Relaxed structures: Fe7Pt3Ni2

One point defect at a time was put into Fe7Pt3Ni2: Fe vacancy (site 2 of 5); Ni vacancy; O interstitial. The perfect cell has 24 atoms. Its lattice was held, and the atoms relaxed.

Fe7Pt3Ni2 (P2/m), spin-polarized, relaxed in PBEsol:
{"group": "P2/m", "cell": {"a": 5.143, "b": 3.679, "c": 8.169, "beta": 108.22}, "sites": [["Fe", "1c", 0, 0, 0.5], ["Fe", "1e", 0.5, 0.5, 0], ["Fe", "1g", 0.5, 0, 0.5], ["Fe", "2m", 0.1614, 0, 0.8297], ["Fe", "2m", 0.3325, 0, 0.1699], ["Ni", "2n", 0.1657, 0.5, 0.3309], ["Pt", "1b", 0, 0.5, 0], ["Pt", "2n", 0.3317, 0.5, 0.6639]]}

Fe7Pt3Ni2 (P2/m), spin-polarized, relaxed in r2SCAN:
{"group": "P2/m", "cell": {"a": 5.207, "b": 3.742, "c": 8.239, "beta": 106.88}, "sites": [["Fe", "1c", 0, 0, 0.5], ["Fe", "1e", 0.5, 0.5, 0], ["Fe", "1g", 0.5, 0, 0.5], ["Fe", "2m", 0.1483, 0, 0.8241], ["Fe", "2m", 0.3413, 0, 0.1694], ["Ni", "2n", 0.1715, 0.5, 0.3311], ["Pt", "1b", 0, 0.5, 0], ["Pt", "2n", 0.3274, 0.5, 0.6636]]}

A neutral Fe vacancy (site 2 of 5) in Fe7Pt3Ni2 (P2/m), 24-atom cell, spin-polarized, relaxed in PBEsol:
23
Lattice="-5.1403 3.679 0.1671 -5.1403 -3.679 0.1671 2.8054 0 7.6723" pbc="T T T"
Fe -3.892 0 1.429
Fe -1.237 0 1.381
Fe -6.446 0 1.472
Fe -8.979 0 1.6
Ni -5.072 -1.837 2.736
Pt -2.504 -1.838 2.68
Ni -5.072 1.837 2.736
Pt -2.504 1.838 2.68
Fe -1.171 0 3.945
Fe -3.73 0 4.008
Fe -6.277 0 4.118
Fe -8.86 0 4.207
Pt -4.95 -1.866 5.344
Ni -2.392 -1.834 5.264
Ni -2.392 1.834 5.264
Pt -4.95 1.866 5.344
Fe -3.626 0 6.546
Fe -1.126 0 6.465
Fe -6.217 0 6.709
Fe 0.258 -1.729 7.723
Fe 0.258 1.729 7.723
Pt -2.356 -1.865 7.827
Pt -2.356 1.865 7.827

A neutral Fe vacancy (site 2 of 5) in Fe7Pt3Ni2 (P2/m), 24-atom cell, spin-polarized, relaxed in r2SCAN:
23
Lattice="-5.2021 3.7424 0.2332 -5.2021 -3.7424 0.2332 2.7437 0 7.7692" pbc="T T T"
Fe -1.285 0 1.423
Fe -3.976 0 1.512
Fe -6.51 0 1.607
Fe -9.099 0 1.752
Ni -5.165 -1.913 2.849
Pt -2.572 -1.88 2.756
Ni -5.165 1.913 2.849
Pt -2.572 1.88 2.756
Fe -1.25 0 4.05
Fe 1.416 0 4.016
Fe -3.828 0 4.099
Fe -6.381 0 4.253
Ni -2.476 -1.866 5.379
Ni -2.476 1.866 5.379
Pt -5.071 -1.89 5.497
Pt -5.071 1.89 5.497
Fe -1.204 0 6.587
Fe -3.721 0 6.669
Fe -6.439 0 6.828
Fe 0.165 -1.801 7.842
Fe 0.165 1.801 7.842
Pt -2.48 -1.914 7.986
Pt -2.48 1.914 7.986

A neutral Ni vacancy in Fe7Pt3Ni2 (P2/m), 24-atom cell, spin-polarized, relaxed in PBEsol:
23
Lattice="-5.1403 3.679 0.1671 -5.1403 -3.679 0.1671 2.8054 0 7.6723" pbc="T T T"
Fe -2.579 -1.839 0.103
Fe -3.829 0.007 1.444
Fe -1.237 0 1.356
Fe -6.377 0 1.523
Fe -8.969 -0.007 1.611
Ni -5.056 -1.839 2.72
Pt -2.491 -1.839 2.728
Ni -5.07 1.839 2.741
Pt -2.49 1.839 2.691
Fe -1.165 -0.009 3.912
Fe -3.74 -3.671 3.997
Fe -3.74 -0.008 3.997
Fe -6.305 0.009 4.08
Pt -4.962 -1.839 5.308
Pt -5.004 1.839 5.321
Ni -2.411 1.839 5.276
Fe 1.495 0.012 6.399
Fe -1.101 -0.011 6.485
Fe -3.646 -0.012 6.566
Fe -6.241 0.011 6.652
Pt -2.334 -1.839 7.817
Pt -2.337 1.839 7.836
Fe -4.898 -1.839 7.913

A neutral Ni vacancy in Fe7Pt3Ni2 (P2/m), 24-atom cell, spin-polarized, relaxed in r2SCAN:
23
Lattice="-5.2021 3.7424 0.2332 -5.2021 -3.7424 0.2332 2.7437 0 7.7692" pbc="T T T"
Fe -2.606 -1.871 0.138
Fe -7.788 -1.871 0.353
Fe -1.309 -0.003 1.403
Fe -6.511 0.003 1.636
Fe -3.95 0.006 1.565
Fe -9.152 -0.006 1.798
Ni -5.181 -1.871 2.838
Pt -2.581 -1.871 2.807
Ni -5.195 1.871 2.85
Pt -2.576 1.871 2.769
Fe -1.227 -0.01 3.993
Fe -3.841 -3.738 4.099
Fe -3.841 -0.004 4.099
Fe -6.43 0.01 4.226
Ni -2.472 1.871 5.378
Pt -5.062 -1.871 5.456
Pt -5.103 1.871 5.474
Fe 1.493 0.02 6.438
Fe -1.131 -0.015 6.615
Fe -3.709 -0.02 6.671
Fe -6.333 0.015 6.848
Pt -2.457 -1.871 7.989
Pt -2.462 1.871 7.993

A neutral O interstitial in Fe7Pt3Ni2 (P2/m), 24-atom cell, spin-polarized, relaxed in PBEsol:
{"group": "C2/m", "cell": {"a": 10.286, "b": 7.358, "c": 8.169, "beta": 108.22}, "sites": [["Fe", "2c", 0, 0, 0.5], ["Fe", "2d", 0, 0.5, 0.5], ["Fe", "4g", 0, 0.2241, 0], ["Fe", "4i", 0.0841, 0, 0.8241], ["Fe", "4i", 0.0887, 0.5, 0.8187], ["Fe", "4i", 0.1715, 0, 0.1751], ["Fe", "4i", 0.1791, 0.5, 0.1818], ["Fe", "4i", 0.2494, 0.5, 0.502], ["Ni", "8j", 0.167, 0.2498, 0.6677], ["O", "2b", 0, 0.5, 0], ["Pt", "4e", 0.25, 0.25, 0], ["Pt", "8j", 0.0843, 0.2492, 0.3378]]}

A neutral O interstitial in Fe7Pt3Ni2 (P2/m), 24-atom cell, spin-polarized, relaxed in r2SCAN:
{"group": "C2/m", "cell": {"a": 10.415, "b": 7.485, "c": 8.239, "beta": 106.88}, "sites": [["Fe", "2c", 0, 0, 0.5], ["Fe", "2d", 0, 0.5, 0.5], ["Fe", "4g", 0, 0.228, 0], ["Fe", "4i", 0.0819, 0, 0.8221], ["Fe", "4i", 0.089, 0.5, 0.8138], ["Fe", "4i", 0.1729, 0, 0.1787], ["Fe", "4i", 0.1804, 0.5, 0.1845], ["Fe", "4i", 0.2496, 0.5, 0.5029], ["Ni", "8j", 0.1667, 0.2484, 0.6676], ["O", "2b", 0, 0.5, 0], ["Pt", "4e", 0.25, 0.25, 0], ["Pt", "8j", 0.0848, 0.25, 0.3378]]}
